NbPBr (P-6m2)

This crystal was derived from TaPBr (P-6m2; itself made from MoS2 by substitution) by replacing Ta by Nb.

Method
The geometry is from PBE+D3(BJ) (VASP, 500 eV cutoff) under symmetry constraints.

Computing times, on virtual CPUs of a shared server
Method | k-points | One run
PBE+D3(BJ) (VASP) | 13×13×3 | not given
r2SCAN (GPAW) | 13×13×3 | 3.4 min on 2 CPUs
One run is the wall time to compute the 6-atom cell from scratch, at fixed geometry with those k-points, plus any analysis of its bands, orbitals and charges, which differs between methods.

The density of states is a broadened average over interpolated bands, and can be 20% or more from the value at the Fermi level itself. The orbitals' densities at the program's own Fermi level add up to more than the PBE+D3(BJ) density of states. Two such values in three are over 10% too low, and some by half. The formation energy's elemental references include the Br2 molecule and orthorhombic P.

Structure
The crystal is hexagonal (P-6m2). Its primitive cell in fractional coordinates:
a, b, c = 3.263, 3.263, 12.577 Å; α, β, γ = 90°, 90°, 120°
P 0.3333 0.6667 0.1322
P 0.3333 0.6667 0.8678
Br 0.6667 0.3333 0.3516
Br 0.6667 0.3333 0.6484
Nb 0.6667 0.3333 0
Nb 0.3333 0.6667 0.5

Properties
Method | Formation energy (eV/atom) | Volume per atom (Å³) | Density of states at E_F (states/eV per atom)
PBE+D3(BJ) | −0.414 | 19.33 | 0.40

It has no band gap in PBE+D3(BJ), and the states at the Fermi level are mainly Nb d and P p. Local-orbital LDA in the program SIESTA disagrees on the formation energy, giving −0.603 eV/atom.

Stability
At 0 K, local-orbital LDA in the program SIESTA finds no imaginary vibration at the zone centre.